Relaxed structures: CrPt3

Biaxial strain was applied to CrPt3 in the (110) plane. Positive strain is tensile. The atoms and the rest of the lattice relaxed, so that the only stress is the imposed one.

CrPt3 (Pm-3m), -3% biaxial strain in the (110) plane, spin-polarized, relaxed in PBEsol (VASP):
{"group": "Cmmm", "cell": {"a": 5.295, "b": 5.651, "c": 3.744}, "sites": [["Cr", "2a", 0, 0, 0], ["Pt", "2b", 0, 0.5, 0], ["Pt", "4f", 0.25, 0.25, 0.5]]}

CrPt3 (Pm-3m), -1.5% biaxial strain in the (110) plane, spin-polarized, relaxed in PBEsol (VASP):
{"group": "Cmmm", "cell": {"a": 5.377, "b": 5.539, "c": 3.802}, "sites": [["Cr", "2a", 0, 0, 0], ["Pt", "2b", 0, 0.5, 0], ["Pt", "4f", 0.25, 0.25, 0.5]]}

CrPt3 (Pm-3m), +1.5% biaxial strain in the (110) plane, spin-polarized, relaxed in PBEsol (VASP):
{"group": "Cmmm", "cell": {"a": 5.399, "b": 5.541, "c": 3.918}, "sites": [["Cr", "2a", 0, 0, 0], ["Pt", "2b", 0, 0.5, 0], ["Pt", "4f", 0.25, 0.25, 0.5]]}

CrPt3 (Pm-3m), +3% biaxial strain in the (110) plane, spin-polarized, relaxed in PBEsol (VASP):
{"group": "Cmmm", "cell": {"a": 5.351, "b": 5.623, "c": 3.976}, "sites": [["Cr", "2a", 0, 0, 0], ["Pt", "2b", 0, 0.5, 0], ["Pt", "4f", 0.25, 0.25, 0.5]]}

CrPt3 (Pm-3m), +3% biaxial strain in the (110) plane, other dimensions held, spin-polarized, relaxed in PBEsol (VASP):
{"group": "Cmmm", "cell": {"a": 5.459, "b": 5.623, "c": 3.976}, "sites": [["Cr", "2a", 0, 0, 0], ["Pt", "2b", 0, 0.5, 0], ["Pt", "4f", 0.25, 0.25, 0.5]]}
